Relaxed structures: SrCaNI

One point defect at a time was put into SrCaNI: N vacancy; Sr vacancy; I vacancy (next to 6 Sr). The perfect cell has 32 atoms. Its lattice was held, and the atoms relaxed.

A neutral N vacancy in SrCaNI (P-6m2), 32-atom cell, spin-polarized, relaxed in r2SCAN:
{"group": "P3m1", "cell": {"a": 7.812, "c": 15.034}, "sites": [["Ca", "1b", "1/3", "2/3", 0.1623], ["Ca", "1b", "1/3", "2/3", 0.8402], ["Ca", "3d", 0.3314, 0.1657, 0.8393], ["Ca", "3d", 0.3607, 0.1803, 0.1561], ["I", "1b", "1/3", "2/3", 0.5065], ["I", "1c", "2/3", "1/3", 0.9939], ["I", "3d", 0.1667, 0.3334, 0.0009], ["I", "3d", 0.332, 0.166, 0.4999], ["N", "1a", 0, 0, 0.7621], ["N", "3d", 0.5001, 0.0001, 0.7619], ["N", "3d", 0.5075, 0.015, 0.235], ["Sr", "1c", "2/3", "1/3", 0.331], ["Sr", "1c", "2/3", "1/3", 0.673], ["Sr", "3d", 0.1667, 0.3334, 0.6733], ["Sr", "3d", 0.1787, 0.3574, 0.3312]]}

A neutral N vacancy in SrCaNI (P-6m2), 32-atom cell, spin-polarized, relaxed in PBEsol (doubtful):
{"group": "P3m1", "cell": {"a": 7.709, "c": 14.899}, "sites": [["Ca", "1b", "1/3", "2/3", 0.1573], ["Ca", "1b", "1/3", "2/3", 0.8404], ["Ca", "3d", 0.3314, 0.1657, 0.8394], ["Ca", "3d", 0.3587, 0.1794, 0.1569], ["I", "1b", "1/3", "2/3", 0.5018], ["I", "1c", "2/3", "1/3", 0.9957], ["I", "3d", 0.166, 0.332, 0.0013], ["I", "3d", 0.3317, 0.1658, 0.4997], ["N", "1a", 0, 0, 0.7616], ["N", "3d", 0.0002, 0.5001, 0.7615], ["N", "3d", 0.5024, 0.0048, 0.2366], ["Sr", "1c", "2/3", "1/3", 0.334], ["Sr", "1c", "2/3", "1/3", 0.672], ["Sr", "3d", 0.1666, 0.3333, 0.6721], ["Sr", "3d", 0.1748, 0.3496, 0.3319]]}

A neutral Sr vacancy in SrCaNI (P-6m2), 32-atom cell, spin-polarized, relaxed in r2SCAN:
{"group": "P3m1", "cell": {"a": 7.812, "c": 15.034}, "sites": [["Ca", "1c", "2/3", "1/3", 0.1563], ["Ca", "1c", "2/3", "1/3", 0.8386], ["Ca", "3d", 0.1643, 0.3285, 0.164], ["Ca", "3d", 0.1666, 0.3332, 0.839], ["I", "1a", 0, 0, 0.0034], ["I", "1c", "2/3", "1/3", 0.4988], ["I", "3d", 0.0019, 0.5009, 0.0023], ["I", "3d", 0.1647, 0.3294, 0.5], ["N", "1b", "1/3", "2/3", 0.244], ["N", "1b", "1/3", "2/3", 0.7621], ["N", "3d", 0.3334, 0.1667, 0.7618], ["N", "3d", 0.3561, 0.178, 0.2287], ["Sr", "1a", 0, 0, 0.6711], ["Sr", "3d", 0.002, 0.501, 0.6712], ["Sr", "3d", 0.0022, 0.5011, 0.3321]]}

A neutral Sr vacancy in SrCaNI (P-6m2), 32-atom cell, spin-polarized, relaxed in PBEsol:
{"group": "P3m1", "cell": {"a": 7.709, "c": 14.899}, "sites": [["Ca", "1c", "2/3", "1/3", 0.1548], ["Ca", "1c", "2/3", "1/3", 0.8399], ["Ca", "3d", 0.1636, 0.3272, 0.1649], ["Ca", "3d", 0.1667, 0.3334, 0.8401], ["I", "1a", 0, 0, 0.0023], ["I", "1c", "2/3", "1/3", 0.5003], ["I", "3d", 0.0026, 0.5013, 0.0006], ["I", "3d", 0.1647, 0.3293, 0.501], ["N", "1b", "1/3", "2/3", 0.2437], ["N", "1b", "1/3", "2/3", 0.7621], ["N", "3d", 0.3333, 0.1667, 0.7618], ["N", "3d", 0.3567, 0.1784, 0.2292], ["Sr", "1a", 0, 0, 0.6702], ["Sr", "3d", 0.0021, 0.5011, 0.6703], ["Sr", "3d", 0.5002, 0.0004, 0.3317]]}

A neutral I vacancy (next to 6 Sr) in SrCaNI (P-6m2), 32-atom cell, spin-polarized, relaxed in r2SCAN:
{"group": "P-6m2", "cell": {"a": 7.812, "c": 15.034}, "sites": [["Ca", "2g", 0, 0, 0.1607], ["Ca", "6n", 0.5004, 0.0008, 0.1612], ["I", "1c", "1/3", "2/3", 0], ["I", "3j", 0.3336, 0.1668, 0], ["I", "3k", 0.0007, 0.5004, 0.5], ["N", "2i", "2/3", "1/3", 0.2406], ["N", "6n", 0.1667, 0.3335, 0.2391], ["Sr", "2h", "1/3", "2/3", 0.327], ["Sr", "6n", 0.3303, 0.1651, 0.3291]]}

A neutral I vacancy (next to 6 Sr) in SrCaNI (P-6m2), 32-atom cell, spin-polarized, relaxed in PBEsol:
{"group": "P-6m2", "cell": {"a": 7.709, "c": 14.899}, "sites": [["Ca", "2g", 0, 0, 0.16], ["Ca", "6n", 0.5003, 0.0005, 0.1607], ["I", "1c", "1/3", "2/3", 0], ["I", "3j", 0.3337, 0.1668, 0], ["I", "3k", 0.0008, 0.5004, 0.5], ["N", "2i", "2/3", "1/3", 0.2409], ["N", "6n", 0.1667, 0.3334, 0.239], ["Sr", "2h", "1/3", "2/3", 0.3279], ["Sr", "6n", 0.3306, 0.1653, 0.3294]]}
